Relaxed structures: Mo2SSe2Te

Biaxial strain was applied to Mo2SSe2Te in the (0001) plane. Positive strain is tensile. The atoms and the rest of the lattice relaxed, so that the only stress is the imposed one.

Mo2SSe2Te (P3m1), relaxed in PBE+D3(BJ) (VASP):
{"group": "P3m1", "cell": {"a": 3.298, "c": 12.785}, "sites": [["Mo", "1b", "1/3", "2/3", 0.2437], ["Mo", "1c", "2/3", "1/3", 0.7681], ["S", "1b", "1/3", "2/3", 0.884], ["Se", "1c", "2/3", "1/3", 0.1129], ["Se", "1c", "2/3", "1/3", 0.3739], ["Te", "1b", "1/3", "2/3", 0.6175]]}

Mo2SSe2Te (P3m1), +0.5% biaxial strain in the (0001) plane, relaxed in PBE+D3(BJ) (VASP):
{"group": "P3m1", "cell": {"a": 3.315, "c": 12.762}, "sites": [["Mo", "1b", "1/3", "2/3", 0.2436], ["Mo", "1c", "2/3", "1/3", 0.7681], ["S", "1b", "1/3", "2/3", 0.8838], ["Se", "1c", "2/3", "1/3", 0.113], ["Se", "1c", "2/3", "1/3", 0.3737], ["Te", "1b", "1/3", "2/3", 0.6178]]}

Mo2SSe2Te (P3m1), +1% biaxial strain in the (0001) plane, relaxed in PBE+D3(BJ) (VASP):
{"group": "P3m1", "cell": {"a": 3.331, "c": 12.739}, "sites": [["Mo", "1b", "1/3", "2/3", 0.2436], ["Mo", "1c", "2/3", "1/3", 0.7681], ["S", "1b", "1/3", "2/3", 0.8835], ["Se", "1c", "2/3", "1/3", 0.1132], ["Se", "1c", "2/3", "1/3", 0.3734], ["Te", "1b", "1/3", "2/3", 0.6181]]}

Mo2SSe2Te (P3m1), +1.5% biaxial strain in the (0001) plane, relaxed in PBE+D3(BJ) (VASP):
{"group": "P3m1", "cell": {"a": 3.348, "c": 12.71}, "sites": [["Mo", "1b", "1/3", "2/3", 0.2437], ["Mo", "1c", "2/3", "1/3", 0.768], ["S", "1b", "1/3", "2/3", 0.8833], ["Se", "1c", "2/3", "1/3", 0.1135], ["Se", "1c", "2/3", "1/3", 0.3734], ["Te", "1b", "1/3", "2/3", 0.6182]]}

Mo2SSe2Te (P3m1), +1.5% biaxial strain in the (0001) plane, other dimensions held, relaxed in PBE+D3(BJ) (VASP):
{"group": "P3m1", "cell": {"a": 3.348, "c": 12.785}, "sites": [["Mo", "1b", "1/3", "2/3", 0.2438], ["Mo", "1c", "2/3", "1/3", 0.7679], ["S", "1b", "1/3", "2/3", 0.8826], ["Se", "1c", "2/3", "1/3", 0.1142], ["Se", "1c", "2/3", "1/3", 0.3728], ["Te", "1b", "1/3", "2/3", 0.6188]]}
